Monoclinic Hf3Ni2Si4 from first principles

The starting structure is a calculated one from the Alexandria database (agm003338101).

The geometry is from r2SCAN (our DFT code, 500 eV cutoff) under symmetry constraints. Values from the hybrid HSE06 (our DFT code) and the machine-learned potential PET-OMat-S follow a separate relaxation.

Computing times, on virtual CPUs of a shared AMD EPYC server
Method | k-points | One run
r2SCAN (our DFT code) | 9×9×4 | 1.7 min on 1 CPU
r2SCAN (VASP) | 9×9×4 | not given
TM (VASP) | 9×9×4 | not given
r2SCAN+rVV10 (our DFT code) | 9×9×4 | 82 s on 1 CPU
HSE06 (our DFT code) | 9×9×4 | 1.7 min on 8 CPUs
PET-OMat-S | n/a | under 1 s on 1 CPU
One run is the wall time to compute the 9-atom cell from scratch, at fixed geometry with those k-points, plus any analysis of its bands, orbitals and charges, which differs between methods.

The properties listed below are for a state with no moment on Ni. HSE06 tends to make a metal's bands too wide and its moments too large, so a GGA is often nearer to measurement. The density of states is a broadened average over interpolated bands, and can be 20% or more from the value at the Fermi level itself.

data_Hf3Ni2Si4
_symmetry_space_group_name_H-M 'C2/m'
_symmetry_Int_Tables_number 12
_cell_length_a 9.557
_cell_length_b 3.907
_cell_length_c 7.591
_cell_angle_alpha 90
_cell_angle_beta 109.03
_cell_angle_gamma 90
loop_
_atom_site_label
_atom_site_fract_x
_atom_site_fract_y
_atom_site_fract_z
Si1 0.0955 0 0.4172
Si2 0.72 0 0.0687
Ni1 0.6669 0 0.3303
Hf1 0 0 0
Hf2 0.3701 0 0.3069

At 0 K, PET-OMat-S finds no imaginary vibration in a supercell of 72 atoms.

Method | Formation energy (eV/atom) | Volume per atom (Å³) | Bulk modulus (GPa) | Density of states within 0.4 eV of E_F (states/eV per atom)
r2SCAN | −0.795 | 14.89 | n/a | 0.34
HSE06 | −0.830 | 14.93 | n/a | 0.26
PET-OMat-S | −0.771 | 15.10 | 166 | n/a

It has no band gap in r2SCAN. It has none in HSE06 either.